Tetragonal ScHfP2 from first principles

ScHfP2 was derived from ScZrP2 (P4/mmm) by replacing Zr by Hf.

r2SCAN: meta-GGA DFT, gave the structure
HSE06: hybrid DFT, relaxed for itself

Computing times, on virtual CPUs of a shared AMD EPYC server
Method | k-points | One run
r2SCAN | 11×11×8 | 37 s on 1 CPU
r2SCAN+SOC | 11×11×8 | 61 s on 1 CPU
HSE06 | 9×9×7 | 35 s on 4 CPUs
One run is the wall time to compute the 4-atom cell from scratch, at fixed geometry with those k-points, plus any analysis of its bands, orbitals and charges, which differs between methods.

The formation energy's elemental references include orthorhombic P. The plasma energy is the unscreened one, from the bands' slopes on the Fermi surface, which was sampled on a fine grid of its own, and not on the k-mesh. It is not the plasmon's energy, which is shifted by transitions between bands. Among metals that have been measured, Drude fits to optical data mostly come within 10% of such values for simple and noble metals. They are up to about 40% lower for transition metals and their compounds, and lower still for strongly correlated ones. The mean over directions is a root mean square. Spin-orbit coupling can matter with Hf: in tests on metals with 5d elements, it lowered the plasma energy by 5% typically and 17% at most. The resistivity is only the part that phonons cause in a perfect, ordered crystal, by the Boltzmann equation with harmonic phonons and no thermal expansion. In tests, half of 74 compounds measured 1.1 to 2 times r2SCAN's value, or 1.2 to 2.1 times PBEsol's, in part from their defects. A quarter measured more, carbides often several times as much, and a few about a third less than was computed. Spin-orbit coupling is left out, and can matter with Hf: in tests with Ta, W, Re, Ir and Pt, leaving it out put the resistivity 4 to 36% low. The mean over directions is the inverse of the mean conductivity, and is near a polycrystal's value. HSE06 tends to make a metal's bands too wide and its moments too large, so a GGA is often nearer to measurement.

data_ScHfP2
_symmetry_space_group_name_H-M 'P4/mmm'
_symmetry_Int_Tables_number 123
_cell_length_a 3.721
_cell_length_b 3.721
_cell_length_c 5.253
_cell_angle_alpha 90
_cell_angle_beta 90
_cell_angle_gamma 90
loop_
_atom_site_label
_atom_site_fract_x
_atom_site_fract_y
_atom_site_fract_z
P1 0 0 0.5
P2 0.5 0.5 0
Sc1 0 0 0
Hf1 0.5 0.5 0.5

At 0 K, r2SCAN finds no imaginary vibration in a supercell of 128 atoms.

Formation energy (eV/atom): r2SCAN gives −1.577, HSE06 gives −1.572
Volume per atom (Å³): r2SCAN gives 18.19, HSE06 gives 18.08
Resistivity from phonons at 300 K (mean over directions), in μΩ cm: r2SCAN gives 16.8
Drude plasma energy (mean over directions), in eV: r2SCAN gives 5.57

It has no band gap in r2SCAN, and the states at the Fermi level are mainly Hf d and Sc d. It has none in HSE06 either.